Relaxed structures from a DFT study of Cr on Hf's site in HfZrO4 (Cmmm)

They can include metastable forms and reference structures, such as a clean host or a free molecule. Learned potentials proposed many of the starting structures, and made any amorphous part.

A periodic cell (CrHf11O48Zr12, charge -2, atomic moments summing to 3.5 μB), relaxed in r2SCAN:
72
Lattice="6.855 -6.8707 0 -6.855 -6.8707 0 0 0 -9.7154" pbc="T T T"
Zr 0.012 -10.359 -8.105
O -3.422 -9.011 -8.116
O 3.448 -9.011 -8.116
O 0.011 -8.202 -8.11
Zr -3.475 -6.891 -8.138
Zr 3.503 -6.89 -8.138
O 0.013 -5.555 -8.114
O -3.427 -4.772 -8.103
O 3.452 -4.773 -8.103
Zr 0.013 -3.389 -8.125
O 0.014 -1.339 -8.111
O 0.011 -12.346 -7.946
Hf -3.412 -10.317 -6.491
O -1.348 -10.269 -6.471
O 1.374 -10.269 -6.471
O -4.753 -6.916 -6.475
O -2.07 -6.893 -6.499
Hf 0.013 -6.886 -6.507
O 2.096 -6.894 -6.498
O 4.779 -6.916 -6.475
O -1.337 -3.456 -6.497
O 1.362 -3.458 -6.495
Hf -3.418 -3.447 -6.491
Hf 0.014 -0.02 -6.529
O 0.013 -12.429 -4.877
Zr 0.012 -10.347 -4.872
O -3.425 -9.01 -4.861
O 3.452 -9.01 -4.86
O 0.012 -8.217 -4.871
Zr -3.387 -6.897 -4.873
Zr 3.412 -6.896 -4.873
O 0.013 -5.576 -4.875
O -3.426 -4.782 -4.886
O 3.452 -4.782 -4.886
Zr 0.012 -3.448 -4.873
O 0.01 -1.363 -4.869
O -1.337 -10.334 -3.251
O 1.363 -10.334 -3.251
O -4.754 -6.877 -3.273
O 4.78 -6.874 -3.271
Hf -3.412 -3.473 -3.256
O -1.349 -3.525 -3.275
O 1.374 -3.524 -3.277
Hf 3.438 -3.473 -3.255
O -2.071 -6.896 -3.247
Hf 0.012 -6.911 -3.24
O 2.096 -6.898 -3.248
Hf 0.014 -0.035 -3.217
O 0.012 -1.448 -1.803
O 0.015 -12.453 -1.634
Zr 0.013 -10.403 -1.623
O -3.428 -9.019 -1.644
O 3.454 -9.018 -1.644
O 0.012 -8.236 -1.631
Zr -3.475 -6.9 -1.609
Zr 3.501 -6.9 -1.608
O 0.014 -5.591 -1.638
O -3.425 -4.782 -1.632
O 3.447 -4.781 -1.631
Zr 0.014 -3.434 -1.643
O -1.341 -10.32 -0.013
O 1.366 -10.32 -0.012
O -4.753 -6.895 -0.015
O -2.074 -6.895 -0.017
Hf 0.014 -6.896 -0.015
O 2.1 -6.896 -0.015
O 4.781 -6.895 -0.016
Hf -3.415 -3.459 -0.016
O -1.34 -3.472 -0.019
O 1.365 -3.471 -0.019
Hf 3.439 -3.46 -0.017
Cr 0.016 -0.026 -0.016

A periodic cell (CrHf23O96Zr24, charge +2), relaxed in r2SCAN:
144
Lattice="-13.71 0 0 -6.855 -6.8707 9.7154 -6.855 6.8707 9.7154" pbc="T T T"
O -1.948 0.003 0.004
Zr -10.377 0 1.575
Zr -3.547 0.001 1.682
O -15.809 0.004 3.192
Hf -13.736 -0.015 3.169
O -11.675 0.004 3.219
O -8.966 0 3.223
Hf -6.925 -0.001 3.213
O -4.8 0.001 3.251
O -13.734 -1.311 4.789
Zr -10.29 0.001 4.841
O -13.734 1.307 4.788
Zr -13.716 3.421 4.839
Zr -6.86 -3.425 4.857
O -10.272 -2.117 4.859
O -3.447 -2.109 4.852
O -6.874 -1.327 4.859
Zr -17.123 0.002 4.881
O -6.875 1.33 4.857
O -10.271 2.119 4.859
O -3.447 2.112 4.853
Zr -6.86 3.426 4.858
Hf -13.709 0.003 6.434
Hf -6.865 0.004 6.444
O -8.196 -3.498 6.505
O -5.527 -3.493 6.5
Hf -17.136 -3.441 6.475
O -15.058 -3.424 6.458
O -12.37 -3.431 6.457
Hf -10.293 -3.44 6.468
O -15.795 0 6.47
O -11.64 0 6.455
O -8.943 0.001 6.465
O -4.785 0.002 6.465
Hf -17.136 3.444 6.475
O -15.057 3.426 6.457
O -12.37 3.431 6.456
Hf -10.293 3.443 6.468
O -8.196 3.506 6.505
O -5.526 3.499 6.499
O -13.71 -5.551 8.083
O -17.135 -4.754 8.088
O -10.287 -4.776 8.106
Zr -13.714 -3.43 8.083
Zr -6.858 -3.339 8.107
O -17.153 -2.111 8.085
O -10.286 -2.115 8.081
O -13.715 -1.318 8.063
O -6.863 -1.314 8.092
Zr -17.148 0.001 8.094
Zr -10.297 0.001 8.083
O -13.716 1.318 8.064
O -6.863 1.325 8.088
O -17.15 2.112 8.083
O -10.286 2.117 8.08
Zr -13.714 3.431 8.084
Zr -6.857 3.358 8.11
O -17.136 4.756 8.09
O -10.289 4.777 8.106
O -13.709 5.55 8.086
O -6.887 -5.644 8.418
O -6.886 5.651 8.428
O -19.225 -3.425 9.703
Hf -17.132 -3.441 9.708
O -15.055 -3.427 9.707
O -12.373 -3.427 9.707
Hf -10.299 -3.427 9.708
O -8.209 -3.415 9.701
O -18.501 0.003 9.707
O -15.799 0 9.704
Hf -13.716 -0.001 9.675
O -11.636 0.001 9.705
O -8.943 0.002 9.706
Hf -6.871 0.014 9.74
O -19.224 3.42 9.704
Hf -17.132 3.44 9.708
O -15.055 3.428 9.707
O -12.373 3.427 9.707
Hf -10.298 3.427 9.708
O -8.21 3.415 9.701
O -20.596 -5.644 11.095
O -20.596 5.626 11.125
O -13.709 -5.55 11.329
O -17.135 -4.752 11.33
O -10.289 -4.773 11.314
Zr -20.57 -3.425 11.308
Zr -13.715 -3.433 11.328
O -17.146 -2.11 11.329
O -10.289 -2.114 11.332
O -20.574 -1.332 11.325
O -13.716 -1.316 11.326
Zr -17.147 0.001 11.318
Zr -10.295 0.001 11.329
O -20.575 1.336 11.33
O -13.716 1.317 11.325
O -17.143 2.111 11.33
O -10.29 2.115 11.332
Zr -13.715 3.434 11.327
Zr -20.57 3.453 11.309
O -17.137 4.753 11.33
O -10.288 4.774 11.314
O -13.709 5.551 11.328
O -21.911 -3.486 12.915
O -19.232 -3.483 12.919
Hf -17.138 -3.437 12.941
Hf -10.291 -3.436 12.949
O -15.79 0 12.944
Hf -13.71 0.002 12.905
Hf -17.138 3.438 12.941
Hf -10.29 3.437 12.95
O -21.912 3.482 12.92
O -19.231 3.479 12.924
O -15.054 -3.417 12.96
O -12.374 -3.423 12.96
O -22.66 0.001 12.957
Hf -20.575 0.004 12.965
O -18.488 0.001 12.955
O -11.646 0.001 12.955
O -15.054 3.419 12.96
O -12.374 3.424 12.961
Zr -17.126 0.001 14.532
O -17.147 -2.105 14.566
O -10.283 -2.111 14.56
O -20.583 -1.328 14.556
O -13.733 -1.303 14.613
Zr -10.29 0.001 14.571
O -20.584 1.326 14.56
O -13.734 1.302 14.617
O -17.145 2.106 14.567
O -10.285 2.113 14.562
Zr -20.571 3.441 14.555
Hf -13.738 -0.005 16.128
O -22.681 -0.001 16.189
Hf -20.637 -0.004 16.184
O -18.506 0 16.162
O -15.789 0 16.247
O -11.696 0 16.22
Zr -17.268 0 17.74
Zr -24.073 0.001 17.848
O -25.389 0.004 19.423
O -22.671 0 19.427
Hf -20.613 0.002 19.415
O -18.475 0.001 19.425
Cr -13.941 0.019 19.373

A periodic cell (CrHf23O96Zr24, atomic moments summing to 1.8 μB), relaxed in r2SCAN:
144
Lattice="-13.71 0 0 -6.855 -6.8707 9.7154 -6.855 6.8707 9.7154" pbc="T T T"
Zr -10.326 0.003 1.611
Zr -3.387 0.003 1.612
O -15.783 -0.007 3.235
Hf -13.71 0.016 3.164
O -11.637 -0.006 3.235
O -8.947 0 3.215
Hf -6.856 -0.004 3.235
O -4.763 0 3.215
Zr -13.71 -3.421 4.849
O -13.71 -1.315 4.82
O -13.71 1.323 4.818
O -10.271 -2.114 4.861
O -3.439 -2.114 4.861
O -6.855 -1.329 4.858
Zr -10.274 -0.001 4.851
Zr -3.436 -0.001 4.851
O -6.855 1.321 4.855
O -10.277 2.113 4.856
O -3.433 2.113 4.856
Zr -6.855 3.437 4.861
Hf -13.71 0.001 6.445
O -8.199 -3.467 6.491
O -5.511 -3.467 6.492
Hf -17.136 -3.44 6.478
O -15.056 -3.432 6.473
O -12.364 -3.433 6.473
Hf -10.284 -3.441 6.478
O -15.792 0.001 6.464
O -11.628 0.001 6.464
O -8.938 -0.002 6.475
Hf -6.855 0.001 6.484
O -4.772 -0.001 6.475
Hf -17.137 3.436 6.475
O -15.056 3.436 6.474
O -12.364 3.435 6.474
Hf -10.283 3.436 6.475
O -8.201 3.449 6.48
O -5.509 3.449 6.48
O -13.71 -5.546 8.101
O -17.148 -4.761 8.103
O -10.272 -4.762 8.103
Zr -6.855 -3.451 8.113
Zr -13.71 -3.428 8.093
O -17.132 -2.113 8.09
O -10.288 -2.113 8.09
O -13.71 -1.318 8.083
O -6.855 -1.332 8.097
Zr -17.132 0 8.093
Zr -10.288 0 8.093
O -13.71 1.32 8.084
O -6.855 1.325 8.094
O -17.132 2.113 8.091
O -10.288 2.113 8.091
Zr -13.71 3.431 8.094
Zr -6.855 3.468 8.103
O -17.148 4.759 8.099
O -10.273 4.76 8.099
O -13.71 5.55 8.1
O -6.855 -5.604 8.24
O -6.856 5.573 8.177
O -15.825 -6.87 9.714
Hf -13.71 -6.87 9.714
O -11.595 -6.87 9.714
Cr -6.857 -6.864 9.708
O -19.215 -3.41 9.713
Hf -17.137 -3.429 9.714
O -15.055 -3.43 9.714
O -12.364 -3.43 9.714
Hf -10.283 -3.429 9.714
O -8.205 -3.41 9.712
O -18.478 0.002 9.714
O -15.79 0.001 9.714
Hf -13.71 0 9.713
O -11.63 0.001 9.714
O -8.942 0.001 9.715
Hf -6.855 0.004 9.716
O -19.216 3.414 9.715
Hf -17.137 3.43 9.714
O -15.056 3.432 9.715
O -12.364 3.431 9.715
Hf -10.283 3.43 9.714
O -8.204 3.414 9.715
O -18.607 6.87 9.714
O -8.812 6.87 9.715
O -20.565 -5.566 11.248
O -20.565 5.603 11.201
O -13.71 -5.549 11.33
O -17.148 -4.758 11.33
O -10.272 -4.758 11.329
Zr -20.565 -3.463 11.323
Zr -13.71 -3.43 11.336
O -17.132 -2.111 11.337
O -10.289 -2.111 11.337
O -20.565 -1.321 11.335
O -13.71 -1.318 11.345
Zr -17.132 0.001 11.336
Zr -10.288 0.001 11.336
O -20.565 1.335 11.334
O -13.71 1.319 11.345
O -17.132 2.114 11.338
O -10.288 2.114 11.338
Zr -13.71 3.43 11.336
Zr -20.565 3.465 11.318
O -17.148 4.762 11.327
O -10.273 4.762 11.327
O -13.71 5.547 11.327
O -21.911 -3.446 12.948
O -19.219 -3.446 12.948
Hf -20.565 0.003 12.945
O -21.91 3.466 12.941
O -19.22 3.466 12.941
Hf -17.137 -3.434 12.953
O -15.056 -3.433 12.955
O -12.364 -3.433 12.956
Hf -10.283 -3.434 12.953
O -22.648 0.003 12.955
O -18.482 0.003 12.955
O -15.792 0.001 12.964
Hf -13.71 0.002 12.982
O -11.628 0.001 12.964
Hf -17.136 3.44 12.952
O -15.055 3.433 12.958
O -12.365 3.433 12.958
Hf -10.284 3.441 12.952
Zr -20.565 -3.436 14.568
O -23.987 -2.111 14.572
O -17.143 -2.111 14.573
O -20.565 -1.319 14.573
O -13.71 -1.32 14.613
Zr -23.985 0.002 14.578
Zr -17.145 0.002 14.578
O -20.565 1.33 14.572
O -13.71 1.317 14.61
O -23.982 2.114 14.569
O -17.148 2.114 14.569
Zr -13.71 3.423 14.582
O -22.658 0 16.213
Hf -20.565 0.005 16.194
O -18.473 0 16.213
O -15.781 0.01 16.196
O -11.639 0.01 16.195
Hf -13.71 -0.016 16.256
Zr -24.034 -0.002 17.818
Zr -17.097 -0.002 17.817

A periodic cell (CrHf23O96Zr24, charge -2, atomic moments summing to 3.5 μB), relaxed in r2SCAN:
144
Lattice="-13.71 0 0 -6.855 -6.8707 9.7154 -6.855 6.8707 9.7154" pbc="T T T"
O -11.612 0 0
O -8.934 -0.001 0
Hf -6.854 0 0
O -4.775 0 0
O -2.097 0 0
Cr 0.001 0.001 0
Zr -10.335 0.002 1.589
Zr -3.373 0.002 1.589
Hf -13.709 0.009 3.176
O -8.935 -0.003 3.234
Hf -6.855 -0.006 3.24
O -4.775 -0.003 3.233
O -15.792 -0.018 3.251
O -11.627 -0.017 3.251
Zr -10.269 -0.001 4.836
Zr -3.44 -0.001 4.836
O -17.123 2.112 4.849
O -10.295 2.112 4.849
Zr -13.709 -3.422 4.851
O -10.278 -2.116 4.859
O -3.431 -2.116 4.859
O -13.709 -1.326 4.867
O -6.854 -1.335 4.856
O -13.709 1.336 4.863
O -6.855 1.309 4.854
Zr -6.855 3.43 4.863
Hf -13.71 0.005 6.449
Hf -17.138 -3.439 6.479
O -15.056 -3.433 6.478
O -12.363 -3.434 6.478
Hf -10.281 -3.439 6.479
O -8.204 -3.442 6.478
O -5.505 -3.442 6.478
O -15.795 0.001 6.474
O -11.624 0.001 6.474
O -8.939 -0.006 6.479
Hf -6.855 -0.016 6.496
O -4.77 -0.006 6.478
Hf -17.14 3.428 6.476
O -15.055 3.439 6.481
O -12.364 3.439 6.481
Hf -10.279 3.428 6.476
O -8.212 3.379 6.459
O -5.497 3.379 6.459
O -6.855 5.455 7.951
O -6.854 -5.556 8.099
O -13.71 -5.541 8.101
O -17.138 -4.752 8.097
O -10.282 -4.752 8.097
Zr -6.854 -3.505 8.111
Zr -13.71 -3.433 8.096
O -17.132 -2.113 8.097
O -10.287 -2.113 8.097
O -13.709 -1.32 8.094
O -6.854 -1.341 8.1
Zr -17.136 -0.002 8.093
Zr -10.283 -0.002 8.093
O -13.71 1.323 8.095
O -6.854 1.304 8.091
O -17.128 2.108 8.099
O -10.291 2.108 8.099
Zr -13.709 3.437 8.096
Zr -6.854 3.461 8.09
O -17.146 4.749 8.09
O -10.274 4.749 8.09
O -13.709 5.546 8.097
O -19.213 -3.425 9.718
Hf -17.142 -3.44 9.717
O -15.056 -3.434 9.715
O -12.363 -3.434 9.715
Hf -10.277 -3.439 9.717
O -8.206 -3.425 9.718
O -18.478 0 9.715
O -15.788 -0.001 9.715
Hf -13.71 0 9.715
O -11.631 0 9.715
O -8.941 -0.001 9.715
Hf -6.854 0 9.715
O -19.213 3.424 9.712
Hf -17.142 3.439 9.714
O -15.056 3.433 9.715
O -12.363 3.433 9.715
Hf -10.277 3.439 9.714
O -8.206 3.425 9.712
O -13.71 -5.547 11.333
O -17.145 -4.75 11.34
O -10.273 -4.75 11.34
Zr -20.565 -3.461 11.34
Zr -13.71 -3.438 11.335
O -17.128 -2.108 11.332
O -10.291 -2.108 11.332
O -20.564 -1.304 11.339
O -13.709 -1.324 11.335
Zr -17.136 0.002 11.337
Zr -10.283 0.002 11.337
O -20.565 1.34 11.33
O -13.71 1.319 11.336
O -17.132 2.112 11.334
O -10.287 2.112 11.334
Zr -13.71 3.433 11.335
Zr -20.565 3.505 11.319
O -17.138 4.752 11.333
O -10.281 4.752 11.333
O -13.71 5.54 11.329
O -20.564 5.555 11.331
O -20.565 -5.455 11.48
O -15.055 -3.44 12.95
O -12.364 -3.44 12.95
Hf -20.564 0.016 12.934
O -21.923 -3.38 12.972
O -19.207 -3.38 12.972
Hf -17.14 -3.429 12.954
Hf -10.279 -3.429 12.954
O -22.649 0.005 12.952
O -18.48 0.006 12.952
O -15.795 -0.002 12.956
Hf -13.709 -0.006 12.981
O -11.624 -0.002 12.956
O -21.913 3.441 12.952
O -19.216 3.441 12.952
Hf -17.138 3.438 12.952
O -15.056 3.433 12.952
O -12.363 3.433 12.952
Hf -10.281 3.439 12.952
Zr -20.564 -3.43 14.567
O -17.124 -2.112 14.581
O -10.296 -2.112 14.581
O -20.564 -1.31 14.576
O -13.709 -1.336 14.567
Zr -23.979 0.001 14.594
Zr -17.15 0 14.594
O -20.565 1.334 14.574
O -13.71 1.325 14.564
O -23.988 2.116 14.571
O -17.141 2.116 14.571
Zr -13.71 3.421 14.579
O -22.645 0.002 16.197
Hf -20.564 0.005 16.19
O -18.485 0.003 16.197
O -15.793 0.017 16.179
O -11.627 0.017 16.179
Hf -13.71 -0.01 16.254
Zr -24.046 -0.002 17.841
Zr -17.084 -0.002 17.841

A periodic cell (CrHf23O96Zr24, charge -3, atomic moments summing to 4.2 μB), relaxed in r2SCAN:
144
Lattice="-13.71 0 0 -6.855 -6.8707 9.7154 -6.855 6.8707 9.7154" pbc="T T T"
O -11.658 0 0
O -8.924 -0.001 0.001
Hf -6.855 0 0
O -4.786 0 -0.001
O -2.053 0 0
Cr 0 0.001 0
Zr -10.346 0 1.574
Zr -3.364 0 1.575
Hf -13.71 0 3.183
O -8.928 -0.001 3.239
Hf -6.855 0 3.242
O -4.782 -0.001 3.24
O -15.784 0 3.264
O -11.636 0 3.264
Zr -10.27 0 4.824
Zr -3.44 0 4.824
Zr -13.71 -3.431 4.852
Zr -6.855 -3.44 4.864
O -17.127 -2.115 4.851
O -10.293 -2.115 4.851
O -13.71 -1.336 4.885
O -6.855 -1.323 4.851
O -13.71 1.336 4.885
O -6.855 1.323 4.85
O -17.126 2.115 4.851
O -10.293 2.115 4.851
Zr -13.71 3.43 4.852
Zr -6.855 3.44 4.863
Hf -17.143 -3.431 6.476
O -15.058 -3.439 6.483
O -12.362 -3.439 6.482
Hf -10.277 -3.431 6.476
O -8.211 -3.388 6.458
O -5.498 -3.391 6.459
O -15.793 -0.001 6.479
Hf -13.71 0 6.454
O -11.627 0 6.479
O -8.938 0 6.478
Hf -6.855 0 6.494
O -4.773 0.001 6.478
Hf -17.143 3.43 6.477
O -15.058 3.44 6.483
O -12.362 3.439 6.483
Hf -10.277 3.431 6.477
O -8.211 3.389 6.459
O -5.499 3.39 6.459
O -6.856 -5.473 7.966
O -6.855 5.474 7.967
O -13.71 -5.541 8.099
O -17.147 -4.745 8.093
O -10.272 -4.745 8.093
Zr -6.855 -3.481 8.098
Zr -13.71 -3.438 8.094
O -17.129 -2.109 8.099
O -10.292 -2.109 8.099
O -13.71 -1.325 8.102
O -6.854 -1.313 8.092
Zr -17.138 0 8.083
Zr -10.283 0 8.084
O -13.71 1.325 8.102
O -6.855 1.314 8.092
O -17.129 2.109 8.099
O -10.291 2.109 8.099
Zr -13.71 3.438 8.094
Zr -6.855 3.482 8.099
O -17.148 4.745 8.093
O -10.272 4.744 8.093
O -13.71 5.541 8.099
O -19.214 -3.418 9.715
Hf -17.147 -3.439 9.715
O -15.057 -3.436 9.715
O -12.362 -3.437 9.716
Hf -10.273 -3.439 9.715
O -8.206 -3.417 9.715
O -18.475 0 9.716
O -15.792 0 9.715
Hf -13.71 0 9.715
O -11.628 0 9.716
O -8.945 0 9.715
Hf -6.855 0 9.715
O -19.214 3.417 9.716
Hf -17.147 3.439 9.716
O -15.058 3.437 9.715
O -12.362 3.436 9.716
Hf -10.273 3.439 9.715
O -8.206 3.418 9.716
O -13.71 -5.541 11.332
O -17.148 -4.744 11.338
O -10.272 -4.745 11.338
Zr -20.565 -3.481 11.332
Zr -13.71 -3.438 11.337
O -17.129 -2.109 11.332
O -10.291 -2.109 11.332
O -20.565 -1.314 11.338
O -13.71 -1.326 11.329
Zr -17.137 0 11.347
Zr -10.282 0 11.348
O -20.566 1.313 11.339
O -13.71 1.325 11.329
O -17.128 2.109 11.332
O -10.291 2.109 11.332
Zr -13.71 3.437 11.337
Zr -20.565 3.481 11.333
O -17.148 4.745 11.338
O -10.273 4.745 11.338
O -13.709 5.541 11.331
O -20.565 -5.474 11.464
O -20.564 5.473 11.465
O -15.058 -3.439 12.948
O -12.362 -3.44 12.948
Hf -20.565 0 12.937
O -15.058 3.439 12.948
O -12.362 3.439 12.948
O -21.921 -3.39 12.972
O -19.209 -3.389 12.972
Hf -17.143 -3.431 12.954
Hf -10.277 -3.43 12.954
O -22.647 -0.001 12.953
O -18.482 0 12.953
O -15.793 0 12.952
Hf -13.71 0 12.976
O -11.627 0.001 12.952
O -21.922 3.391 12.972
O -19.208 3.389 12.972
Hf -17.143 3.431 12.954
Hf -10.277 3.431 12.954
O -13.71 -1.336 14.546
O -13.71 1.336 14.546
O -17.127 -2.115 14.58
O -10.293 -2.115 14.58
O -20.564 -1.323 14.581
Zr -23.98 0 14.607
Zr -17.15 0 14.607
O -20.565 1.323 14.58
O -17.127 2.115 14.58
O -10.293 2.115 14.58
O -22.638 0 16.191
Hf -20.565 0 16.189
O -18.491 0.001 16.192
O -15.784 0 16.167
Hf -13.71 0 16.247
O -11.636 0 16.167
Zr -24.056 0 17.856
Zr -17.074 0 17.857

A periodic cell (CrHf23O96Zr24, charge -1, atomic moments summing to 2.7 μB), relaxed in r2SCAN:
144
Lattice="-13.71 0 0 -6.855 -6.8707 9.7154 -6.855 6.8707 9.7154" pbc="T T T"
O -11.67 0 -0.001
O -8.95 0 0
Hf -6.855 0 0
O -4.76 0 0
O -2.04 0 -0.001
Zr -10.333 0 1.596
Zr -3.377 0 1.596
O -15.79 -0.001 3.243
Hf -13.71 0 3.16
O -11.63 0 3.243
O -8.939 0 3.226
Hf -6.855 0 3.241
O -4.771 0 3.226
O -13.71 -1.324 4.835
Zr -10.268 0 4.845
Zr -3.442 0 4.846
O -13.71 1.324 4.834
Zr -13.71 -3.429 4.853
O -10.276 -2.113 4.856
O -3.434 -2.113 4.856
O -6.855 -1.325 4.86
O -6.855 1.324 4.86
O -10.277 2.113 4.855
O -3.433 2.113 4.855
Zr -13.71 3.429 4.853
Hf -13.71 0 6.446
Hf -17.137 -3.434 6.477
O -15.056 -3.433 6.476
O -12.364 -3.433 6.476
Hf -10.283 -3.435 6.477
O -8.204 -3.442 6.476
O -5.506 -3.443 6.476
O -15.792 0 6.465
O -11.628 0 6.465
O -8.938 0 6.478
Hf -6.855 0 6.493
O -4.773 0 6.478
Hf -17.137 3.434 6.477
O -15.056 3.434 6.476
O -12.364 3.433 6.476
Hf -10.283 3.434 6.477
O -8.204 3.441 6.476
O -5.506 3.441 6.476
O -6.855 -5.558 8.146
O -13.71 -5.546 8.098
O -17.138 -4.751 8.096
O -10.282 -4.751 8.096
Zr -6.855 -3.479 8.105
Zr -13.71 -3.431 8.094
O -17.13 -2.111 8.093
O -10.29 -2.111 8.093
O -13.71 -1.32 8.088
O -6.855 -1.324 8.097
Zr -17.132 0 8.091
Zr -10.288 0 8.091
O -13.71 1.32 8.088
O -6.855 1.324 8.097
O -17.13 2.111 8.093
O -10.29 2.111 8.093
Zr -13.71 3.431 8.094
Zr -6.855 3.478 8.105
O -17.139 4.752 8.096
O -10.281 4.752 8.095
O -13.71 5.546 8.098
O -6.855 5.556 8.142
Cr -6.855 -6.87 9.714
O -19.214 -3.416 9.715
Hf -17.14 -3.432 9.715
O -15.055 -3.43 9.715
O -12.365 -3.43 9.716
Hf -10.279 -3.432 9.715
O -8.206 -3.415 9.715
O -18.475 0 9.715
O -15.789 0 9.715
Hf -13.71 0 9.715
O -11.631 0 9.715
O -8.945 0 9.715
Hf -6.855 0 9.715
O -19.214 3.416 9.715
Hf -17.14 3.433 9.715
O -15.055 3.431 9.715
O -12.365 3.431 9.715
Hf -10.28 3.433 9.715
O -8.206 3.416 9.715
O -20.565 -5.556 11.288
O -13.71 -5.546 11.332
O -17.139 -4.751 11.335
O -10.281 -4.751 11.335
Zr -20.565 -3.478 11.325
Zr -13.71 -3.431 11.336
O -17.13 -2.111 11.337
O -10.29 -2.11 11.338
O -20.565 -1.324 11.334
O -13.71 -1.32 11.343
Zr -17.132 0 11.339
Zr -10.288 0 11.339
O -20.565 1.324 11.334
O -13.71 1.32 11.343
O -17.13 2.111 11.337
O -10.29 2.111 11.337
Zr -13.71 3.431 11.336
Zr -20.565 3.479 11.325
O -17.139 4.752 11.335
O -10.281 4.752 11.335
O -13.71 5.546 11.332
O -20.565 5.556 11.287
Hf -20.565 0.001 12.937
O -21.914 -3.44 12.954
O -19.216 -3.44 12.954
Hf -17.137 -3.434 12.954
O -15.056 -3.433 12.954
O -12.364 -3.433 12.954
Hf -10.283 -3.434 12.954
O -22.648 0 12.953
O -18.482 0 12.952
O -15.792 0 12.965
Hf -13.71 0 12.984
O -11.628 0 12.965
O -21.914 3.442 12.954
O -19.216 3.442 12.954
Hf -17.137 3.435 12.954
O -15.056 3.433 12.954
O -12.364 3.433 12.955
Hf -10.283 3.435 12.954
Zr -13.71 -3.429 14.577
O -23.987 -2.113 14.575
O -17.143 -2.113 14.575
O -20.565 -1.324 14.571
O -13.71 -1.324 14.597
Zr -23.978 0 14.585
Zr -17.151 0 14.585
O -20.565 1.325 14.571
O -13.71 1.324 14.596
O -23.986 2.113 14.575
O -17.143 2.113 14.575
Zr -13.71 3.429 14.577
O -22.649 0 16.204
Hf -20.565 0 16.189
O -18.481 0 16.204
O -15.79 0.001 16.188
O -11.63 0.001 16.187
Hf -13.71 0 16.268
Zr -24.043 0 17.834
Zr -17.087 0 17.834

A periodic cell (CrHf23O96Zr24, charge +1, atomic moments summing to 1 μB), relaxed in r2SCAN:
144
Lattice="-13.71 0 0 -6.855 -6.8707 9.7154 -6.855 6.8707 9.7154" pbc="T T T"
O -11.713 -0.001 -0.001
Zr -10.384 0.001 1.583
Zr -3.538 0.001 1.683
O -15.811 0.007 3.206
Hf -13.736 -0.009 3.178
O -11.672 0.007 3.232
O -8.973 0.001 3.22
Hf -6.926 -0.001 3.237
O -4.8 0.001 3.252
Zr -13.72 -3.429 4.848
O -13.735 -1.311 4.808
Zr -10.289 0.002 4.847
O -13.735 1.315 4.812
Zr -13.719 3.426 4.847
Zr -6.864 -3.441 4.864
O -10.28 -2.113 4.863
O -3.443 -2.108 4.858
O -6.876 -1.324 4.863
Zr -17.127 0.002 4.883
O -6.877 1.329 4.86
O -10.279 2.117 4.862
O -3.443 2.112 4.858
Zr -6.864 3.441 4.864
O -8.203 -3.477 6.501
O -5.522 -3.473 6.495
Hf -17.141 -3.439 6.48
O -15.062 -3.428 6.469
O -12.371 -3.432 6.468
Hf -10.291 -3.436 6.473
O -15.797 0.001 6.477
Hf -13.712 0.004 6.451
O -11.641 0.002 6.463
O -8.95 0.002 6.471
Hf -6.868 0.007 6.474
O -4.783 0.003 6.472
Hf -17.141 3.442 6.48
O -15.062 3.432 6.468
O -12.372 3.435 6.468
Hf -10.291 3.439 6.473
O -8.203 3.483 6.497
O -5.521 3.477 6.491
O -13.716 -5.549 8.094
O -17.149 -4.754 8.097
O -10.284 -4.771 8.11
Zr -13.718 -3.427 8.092
Zr -6.858 -3.412 8.114
O -17.144 -2.109 8.09
O -10.294 -2.113 8.088
O -13.717 -1.317 8.081
O -6.867 -1.323 8.097
Zr -17.149 0.002 8.103
Zr -10.298 0.002 8.091
O -13.718 1.32 8.081
O -6.867 1.337 8.094
O -17.143 2.113 8.09
O -10.294 2.117 8.088
Zr -13.718 3.43 8.092
Zr -6.858 3.444 8.115
O -17.149 4.758 8.096
O -10.286 4.774 8.109
O -13.715 5.552 8.095
O -6.876 -5.622 8.292
O -6.873 5.628 8.268
O -15.833 -6.869 9.715
Hf -13.763 -6.868 9.713
O -11.622 -6.869 9.715
Cr -7.055 -6.848 9.698
O -19.221 -3.408 9.713
Hf -17.137 -3.434 9.714
O -15.06 -3.429 9.714
O -12.374 -3.428 9.714
Hf -10.295 -3.422 9.714
O -8.213 -3.411 9.713
O -18.498 0.004 9.713
O -15.8 0.001 9.714
Hf -13.718 0 9.708
O -11.639 0.002 9.713
O -8.951 0.004 9.713
Hf -6.872 0.019 9.72
O -19.221 3.415 9.714
Hf -17.139 3.437 9.714
O -15.061 3.433 9.714
O -12.374 3.431 9.714
Hf -10.294 3.426 9.714
O -8.212 3.421 9.713
O -8.77 6.865 9.719
O -20.583 -5.617 11.144
O -20.582 5.614 11.178
O -13.716 -5.549 11.335
O -17.148 -4.754 11.332
O -10.285 -4.77 11.318
Zr -20.567 -3.429 11.315
Zr -13.718 -3.428 11.335
O -17.143 -2.109 11.338
O -10.296 -2.113 11.34
O -20.576 -1.325 11.331
O -13.717 -1.317 11.343
Zr -17.15 0.002 11.323
Zr -10.297 0.002 11.336
O -20.577 1.336 11.335
O -13.718 1.32 11.342
O -17.142 2.113 11.337
O -10.296 2.117 11.339
Zr -13.719 3.431 11.335
Zr -20.568 3.461 11.316
O -17.15 4.757 11.333
O -10.285 4.773 11.32
O -13.715 5.552 11.333
O -21.914 -3.476 12.928
O -19.231 -3.471 12.935
Hf -17.141 -3.439 12.947
O -15.797 0.002 12.95
Hf -17.142 3.441 12.948
O -21.915 3.475 12.933
O -19.23 3.471 12.939
O -15.061 -3.426 12.959
O -12.372 -3.43 12.96
Hf -10.291 -3.435 12.955
O -22.661 0.003 12.957
Hf -20.578 0.007 12.953
O -18.491 0.003 12.957
Hf -13.712 0.004 12.962
O -11.642 0.002 12.964
O -15.061 3.431 12.96
O -12.373 3.434 12.961
Hf -10.29 3.438 12.956
Zr -17.128 0.002 14.544
O -17.151 -2.107 14.57
O -10.282 -2.112 14.566
O -20.587 -1.325 14.565
O -13.734 -1.309 14.615
Zr -10.289 0.002 14.58
O -20.587 1.327 14.569
O -13.735 1.313 14.615
O -17.15 2.111 14.571
O -10.283 2.116 14.567
O -22.684 0 16.208
Hf -20.636 -0.002 16.189
O -18.509 0.001 16.175
O -15.809 0.005 16.225
Hf -13.735 -0.007 16.227
O -11.674 0.006 16.199
Zr -17.251 0.001 17.746
Zr -24.092 0.001 17.847
